Monoclinic SbVH from first principles

This crystal was built from TaVH (C2/c; itself made from V2H by substitution) by replacing Ta by Sb.

Method
PBE: plane-wave DFT (VASP), gave the structure
PET-OMAD-S: machine-learned potential, relaxed for itself

Computing times, on virtual CPUs of a shared server
Method | k-points | One run
PBE (VASP) | 7×7×7 | 3.1 min on 8 CPUs
PET-OMAD-S | n/a | under 1 s on 1 CPU
One run is the wall time to compute the 12-atom cell from scratch, at fixed geometry with those k-points, plus any analysis of its bands, orbitals and charges, which differs between methods.

An atom moved by 1.3 Å as the cell relaxed, so its bonds may not be those that it was built with. The cell's proportions changed by 52% as it relaxed. A machine-learned potential finds that this structure, once disturbed, distorts and gains at least 17 meV per atom. The density of states is a broadened average over interpolated bands, and can be 20% or more from the value at the Fermi level itself.

Structure
The crystal is monoclinic (C2/c). Its primitive cell in extended XYZ format, in Å:
12
Lattice="3.7567 -4.8151 -0.7859 3.7567 4.8151 -0.7859 -4.7186 0 5.7885" pbc="T T T"
H -0.481 -2.408 2.501
H -2.359 0 2.894
H 1.878 2.408 -0.393
H 0 0 0
V -0.798 -3.306 4.108
V 1.561 3.306 1.214
V 3.593 3.306 0.108
V 1.234 -3.306 3.003
Sb 4.824 1.042 -0.708
Sb 2.464 -1.042 2.187
Sb -2.029 -1.042 4.924
Sb 0.33 1.042 2.03

Properties
Formation energy (eV/atom): PBE gives 0.136, PET-OMAD-S gives 0.093
Volume per atom (Å³): PBE gives 14.48, PET-OMAD-S gives 13.68
Bulk modulus (GPa): PET-OMAD-S gives 101
Density of states within 0.4 eV of E_F (states/eV per atom): PBE gives 0.62

It has no band gap in PBE, and the states at the Fermi level are mainly V d.

Stability
At 0 K, PET-OMAD-S finds it unstable, with imaginary vibration at the zone centre (down to 350i cm⁻¹). In PBE it is unstable against its elements.